Crystal record: Ce2MgZnO6 (R32)

Ce2MgZnO6 was built from CeZnO3 (R3c; itself made from In2O3 by substitution) by replacing 50% of the Zn by Mg in an ordered pattern.

The geometry is from PBEsol (VASP, 520 eV cutoff) under symmetry constraints. Values from the machine-learned potential MACE-MPA-0 and LDA (GPAW) follow a separate relaxation.

A machine-learned potential finds that this structure, once disturbed, distorts and gains at least 35 meV per atom.

Band gap (eV): PBEsol gives 2.25, LDA gives 2.28
Formation energy (eV/atom): PBEsol gives −2.756, MACE-MPA-0 gives −2.864, LDA gives −2.938
Volume per atom (Å³): PBEsol gives 13.96, MACE-MPA-0 gives 14.50, LDA gives 13.62
Bulk modulus (GPa): MACE-MPA-0 gives 122
Mean electronic permittivity: PBEsol gives 5.48

In PBEsol the gap is nearly direct; the valence edge is mainly O p; the conduction edge is mainly Ce f. PBEsol in the program GPAW has no result, as it didn't converge within the allowed steps.

At 0 K, PBEsol finds it unstable, with imaginary vibration at the zone centre (down to 149i cm⁻¹).

The crystal is trigonal, R32 (No. 155, hexagonal axes), with a = 5.598 Å, c = 15.432 Å. Its sites are O 9e (0, 0.6593, 1/2), 9d (0, 0.3439, 0); Mg 3a (0, 0, 0); Zn 3b (0, 0, 1/2); Ce 6c (0, 0, 0.2512). Ce has 6 O at 2.23 to 2.26 Å; Mg has 3 O at 1.93 Å; Zn has 3 O at 1.91 Å.

Computing times, on virtual CPUs of a shared server
Method | k-points | One run
PBEsol (VASP) | 5×5×5 | not given
LDA (GPAW) | 5×5×5 | 9.4 min on 4 CPUs
mBJ (VASP) | 5×5×5 | not given
MACE-MPA-0 | n/a | under 1 s on 1 CPU
One run is the wall time to compute the 10-atom cell from scratch, at fixed geometry with those k-points, plus any analysis of its bands, orbitals and charges, which differs between methods.